Y2ZrP3 (I4/mmm)

This crystal was modelled from Y2ZrN3 (I4/mmm) by replacing N by P.

Structure relaxed by r2SCAN in our DFT code. Relaxed separately: the hybrid HSE06 (our DFT code), PBEsol (our DFT code) and the machine-learned potential MACE-MPA-0.

Computing times, on virtual CPUs of a shared AMD EPYC server
Method | k-points | One run
r2SCAN (our DFT code) | 9×9×9 | 32 s on 1 CPU
PBEsol (our DFT code) | 9×9×9 | 29 s on 1 CPU
TPSS (VASP) | 9×9×9 | not given
HSE06 (our DFT code) | 7×7×7 | 28 s on 4 CPUs
MACE-MPA-0 | n/a | under 1 s on 1 CPU
One run is the wall time to compute the 6-atom cell from scratch, at fixed geometry with those k-points, plus any analysis of its bands, orbitals and charges, which differs between methods.

The formation energy's elemental references include orthorhombic P. HSE06 tends to make a metal's bands too wide and its moments too large, so a GGA is often nearer to measurement. The density of states is a broadened average over interpolated bands, and can be 20% or more from the value at the Fermi level itself.

The crystal is tetragonal (I4/mmm). Its primitive cell in fractional coordinates:
a, b, c = 3.92, 3.92, 8.735 Å; α, β, γ = 102.97°, 77.03°, 90°
P 0.5 0.5 0
P 0.1616 0.8384 0.6768
P 0.8384 0.1616 0.3232
Y 0.3335 0.6665 0.3329
Y 0.6665 0.3335 0.6671
Zr 0 0 0

Property | Method and value
Formation energy (eV/atom) | r2SCAN gives −1.741, HSE06 gives −1.723, PBEsol gives −1.586, MACE-MPA-0 gives −1.527
Volume per atom (Å³) | r2SCAN gives 21.21, HSE06 gives 20.93, PBEsol gives 20.42, MACE-MPA-0 gives 21.17
Bulk modulus (GPa) | HSE06 gives 107, PBEsol gives 108, MACE-MPA-0 gives 104
Density of states at E_F (states/eV per atom) | r2SCAN gives 0.25, HSE06 gives 0.23, PBEsol gives 0.26
Shear modulus (GPa) | HSE06 gives 75, PBEsol gives 72, MACE-MPA-0 gives 74
Debye temperature from elasticity (K) | HSE06 gives 473, PBEsol gives 463, MACE-MPA-0 gives 470
Highest phonon at Γ (cm⁻¹) | r2SCAN gives 334, HSE06 gives 340, PBEsol gives 337, MACE-MPA-0 gives 324

It has no band gap in r2SCAN, and the states at the Fermi level are mainly Zr d and Y d. It has none in HSE06 either.

At 0 K, r2SCAN finds no imaginary vibration at the zone centre.